Relaxed structures: Mn5FeNi4

In Mn5FeNi4, a fraction x of the Fe atoms was replaced by Co. Every composition used one cell of 20 atoms with 2 of these sites, and the atoms and the lattice relaxed.

Mn5FeNi4 (P4/m), spin-polarized, relaxed in r2SCAN (VASP):
{"group": "P4/m", "cell": {"a": 6.593, "c": 2.867}, "sites": [["Fe", "1b", 0, 0, 0.5], ["Mn", "1c", 0.5, 0.5, 0], ["Mn", "4j", 0.0999, 0.6975, 0], ["Ni", "4k", 0.2018, 0.3999, 0.5]]}

Mn5FeNi4 (P4/m), spin-polarized, relaxed in PBEsol (VASP):
{"group": "P4/m", "cell": {"a": 6.334, "c": 2.9}, "sites": [["Fe", "1b", 0, 0, 0.5], ["Mn", "1c", 0.5, 0.5, 0], ["Mn", "4j", 0.0985, 0.7046, 0], ["Ni", "4k", 0.1993, 0.4014, 0.5]]}

Mn10FeCoNi8 (I4/m), spin-polarized, relaxed in PBEsol (VASP):
{"group": "I4/m", "cell": {"a": 8.979, "c": 5.797}, "sites": [["Co", "2b", 0, 0, 0.5], ["Fe", "2a", 0, 0, 0], ["Mn", "4d", 0, 0.5, 0.25], ["Mn", "16i", 0.0987, 0.8025, 0.2493], ["Ni", "8h", 0.1005, 0.3001, 0.5], ["Ni", "8h", 0.1011, 0.3003, 0]]}

Mn5CoNi4 (P4/m), spin-polarized, relaxed in r2SCAN (VASP):
{"group": "P4/m", "cell": {"a": 6.505, "c": 2.915}, "sites": [["Co", "1b", 0, 0, 0.5], ["Mn", "1c", 0.5, 0.5, 0], ["Mn", "4j", 0.099, 0.7042, 0], ["Ni", "4k", 0.2, 0.4022, 0.5]]}

Mn5CoNi4 (P4/m), spin-polarized, relaxed in PBEsol (VASP):
{"group": "P4/m", "cell": {"a": 6.364, "c": 2.9}, "sites": [["Co", "1b", 0, 0, 0.5], ["Mn", "1c", 0.5, 0.5, 0], ["Mn", "4j", 0.0992, 0.7026, 0], ["Ni", "4k", 0.1999, 0.4003, 0.5]]}
